Relaxed structures: VTiTaC3

One point defect at a time was put into VTiTaC3: C vacancy (next to 3 Ta and 3 Ti); Ti vacancy; O interstitial. The perfect cell has 24 atoms. Its lattice was held, and the atoms relaxed.

VTiTaC3 (P3m1), relaxed in r2SCAN:
{"group": "P3m1", "cell": {"a": 3.067, "c": 7.425}, "sites": [["C", "1a", 0, 0, 0.4883], ["C", "1b", "1/3", "2/3", 0.173], ["C", "1c", "2/3", "1/3", 0.8362], ["Ta", "1b", "1/3", "2/3", 0.6603], ["Ti", "1a", 0, 0, 0.0109], ["V", "1c", "2/3", "1/3", 0.3313]]}

VTiTaC3 (P3m1), relaxed in r2SCAN+rVV10:
{"group": "P3m1", "cell": {"a": 3.062, "c": 7.412}, "sites": [["C", "1a", 0, 0, 0.488], ["C", "1b", "1/3", "2/3", 0.173], ["C", "1c", "2/3", "1/3", 0.8365], ["Ta", "1b", "1/3", "2/3", 0.6603], ["Ti", "1a", 0, 0, 0.0108], ["V", "1c", "2/3", "1/3", 0.3313]]}

A neutral C vacancy (next to 3 Ta and 3 Ti) in VTiTaC3 (P3m1), 24-atom cell, relaxed in r2SCAN:
{"group": "P3m1", "cell": {"a": 6.134, "c": 7.425}, "sites": [["C", "1a", 0, 0, 0.5081], ["C", "1c", "2/3", "1/3", 0.8284], ["C", "3d", 0.1677, 0.3355, 0.8286], ["C", "3d", 0.3332, 0.1666, 0.1637], ["C", "3d", 0.5004, 0.0009, 0.5115], ["Ta", "1c", "2/3", "1/3", 0.3343], ["Ta", "3d", 0.164, 0.3281, 0.3447], ["Ti", "1a", 0, 0, 0.9911], ["Ti", "3d", 0.5054, 0.0107, 0.9845], ["V", "1b", "1/3", "2/3", 0.6746], ["V", "3d", 0.334, 0.167, 0.6673]]}

A neutral C vacancy (next to 3 Ta and 3 Ti) in VTiTaC3 (P3m1), 24-atom cell, relaxed in PBEsol:
{"group": "P3m1", "cell": {"a": 6.093, "c": 7.376}, "sites": [["C", "1b", "1/3", "2/3", 0.8279], ["C", "1c", "2/3", "1/3", 0.5094], ["C", "3d", 0.167, 0.334, 0.5128], ["C", "3d", 0.3316, 0.1658, 0.8281], ["C", "3d", 0.5, 0.0001, 0.1623], ["Ta", "1b", "1/3", "2/3", 0.3346], ["Ta", "3d", 0.3385, 0.1692, 0.344], ["Ti", "1c", "2/3", "1/3", 0.9916], ["Ti", "3d", 0.1719, 0.3438, 0.9849], ["V", "1a", 0, 0, 0.674], ["V", "3d", 0.0002, 0.5001, 0.6679]]}

A neutral C vacancy (next to 3 Ta and 3 Ti) in VTiTaC3 (P3m1), 24-atom cell, relaxed in r2SCAN+rVV10:
{"group": "P3m1", "cell": {"a": 6.123, "c": 7.412}, "sites": [["C", "1b", "1/3", "2/3", 0.8285], ["C", "1c", "2/3", "1/3", 0.5082], ["C", "3d", 0.1671, 0.3342, 0.5118], ["C", "3d", 0.3313, 0.1657, 0.8285], ["C", "3d", 0.5001, 0.0001, 0.1634], ["Ta", "1b", "1/3", "2/3", 0.3345], ["Ta", "3d", 0.3383, 0.1691, 0.3444], ["Ti", "1c", "2/3", "1/3", 0.9912], ["Ti", "3d", 0.1719, 0.3437, 0.9848], ["V", "1a", 0, 0, 0.6743], ["V", "3d", 0.0005, 0.5003, 0.6673]]}

A neutral Ti vacancy in VTiTaC3 (P3m1), 24-atom cell, relaxed in r2SCAN:
{"group": "P3m1", "cell": {"a": 6.134, "c": 7.425}, "sites": [["C", "1a", 0, 0, 0.8293], ["C", "1b", "1/3", "2/3", 0.512], ["C", "1c", "2/3", "1/3", 0.1599], ["C", "3d", 0.1627, 0.3255, 0.1697], ["C", "3d", 0.3379, 0.1689, 0.5113], ["C", "3d", 0.5009, 0.0019, 0.8206], ["Ta", "1a", 0, 0, 0.3506], ["Ta", "3d", 0.0048, 0.5024, 0.3274], ["Ti", "3d", 0.3311, 0.1656, 0.992], ["V", "1c", "2/3", "1/3", 0.659], ["V", "3d", 0.1732, 0.3464, 0.679]]}

A neutral Ti vacancy in VTiTaC3 (P3m1), 24-atom cell, relaxed in PBEsol:
{"group": "P3m1", "cell": {"a": 6.093, "c": 7.376}, "sites": [["C", "1a", 0, 0, 0.8283], ["C", "1b", "1/3", "2/3", 0.5129], ["C", "1c", "2/3", "1/3", 0.1593], ["C", "3d", 0.1635, 0.327, 0.1671], ["C", "3d", 0.3369, 0.1685, 0.5127], ["C", "3d", 0.5005, 0.001, 0.8216], ["Ta", "1a", 0, 0, 0.3484], ["Ta", "3d", 0.0039, 0.502, 0.3289], ["Ti", "3d", 0.3312, 0.1656, 0.9923], ["V", "1c", "2/3", "1/3", 0.6618], ["V", "3d", 0.172, 0.344, 0.6774]]}

A neutral Ti vacancy in VTiTaC3 (P3m1), 24-atom cell, relaxed in r2SCAN+rVV10:
{"group": "P3m1", "cell": {"a": 6.123, "c": 7.412}, "sites": [["C", "1a", 0, 0, 0.5121], ["C", "1b", "1/3", "2/3", 0.1598], ["C", "1c", "2/3", "1/3", 0.8291], ["C", "3d", 0.0043, 0.5022, 0.5115], ["C", "3d", 0.1675, 0.3349, 0.821], ["C", "3d", 0.3408, 0.1704, 0.1692], ["Ta", "1c", "2/3", "1/3", 0.35], ["Ta", "3d", 0.1643, 0.3287, 0.3277], ["Ti", "3d", 0.5011, 0.0021, 0.992], ["V", "1b", "1/3", "2/3", 0.6595], ["V", "3d", 0.3207, 0.1604, 0.6787]]}

A neutral O interstitial in VTiTaC3 (P3m1), 24-atom cell, relaxed in r2SCAN:
25
Lattice="6.1336 0 0 -3.0668 5.3119 0 0 0 7.4252" pbc="T T T"
C 0.226 3.676 1.124
C 4.557 0.812 1.21
C 1.512 0.879 1.24
C 2.975 3.55 1.21
O -0.906 3.027 1.404
Ta 1.553 4.445 2.53
Ta 0.029 1.718 2.629
Ta 3.031 1.757 2.559
Ta -1.572 4.489 2.631
C 0.005 0.01 3.84
C 3.062 0.005 3.823
C 4.572 2.646 3.843
C 1.529 2.659 3.823
V 4.587 0.829 4.947
V -0.002 3.547 4.924
V 3.005 3.568 4.948
V 1.489 0.867 5.037
C -0.008 1.76 6.15
C 3.021 1.75 6.083
C -1.552 4.435 6.15
C 1.526 4.429 6.128
Ti 4.49 2.598 7.115
Ti 3.094 0.035 7.307
Ti 1.572 2.67 7.308
Ti 6.125 0.001 7.407

A neutral O interstitial in VTiTaC3 (P3m1), 24-atom cell, relaxed in PBEsol:
25
Lattice="6.0934 0 0 -3.0467 5.277 0 0 0 7.376" pbc="T T T"
C 0.215 3.648 1.113
C 4.528 0.811 1.193
C 1.506 0.876 1.218
C 2.961 3.525 1.193
O -0.912 2.999 1.395
Ta 3.01 1.745 2.542
Ta 1.543 4.416 2.523
Ta 0.031 1.704 2.61
Ta -1.562 4.462 2.611
C 0.002 0.008 3.828
C 3.043 0.006 3.809
C 1.521 2.642 3.809
C 4.544 2.63 3.829
V 4.561 0.825 4.919
V 0.003 3.526 4.898
V 2.989 3.547 4.919
V 1.482 0.862 4.997
C 3 1.738 6.032
C -0.007 1.749 6.103
C -1.541 4.406 6.103
C 1.515 4.399 6.091
Ti 4.461 2.582 7.065
Ti 3.067 0.041 7.258
Ti 1.563 2.645 7.258
Ti 6.083 0 7.353

A neutral O interstitial in VTiTaC3 (P3m1), 24-atom cell, relaxed in r2SCAN+rVV10:
25
Lattice="6.1232 0 0 -3.0616 5.3029 0 0 0 7.4121" pbc="T T T"
C 0.223 3.67 1.123
C 4.549 0.811 1.206
C 1.51 0.878 1.235
C 2.971 3.544 1.206
O -0.907 3.019 1.403
Ta 1.551 4.437 2.528
Ta 0.03 1.715 2.624
Ta 3.027 1.754 2.553
Ta -1.568 4.482 2.625
C 0.005 0.01 3.834
C 3.057 0.005 3.818
C 4.565 2.642 3.838
C 1.527 2.654 3.818
V 4.58 0.828 4.939
V -0.002 3.541 4.917
V 3.002 3.562 4.939
V 1.487 0.866 5.026
C 3.015 1.747 6.071
C -0.008 1.757 6.139
C -1.549 4.427 6.139
C 1.523 4.421 6.118
Ti 4.482 2.594 7.104
Ti 3.086 0.036 7.295
Ti 1.568 2.664 7.295
Ti 6.113 0.001 7.392
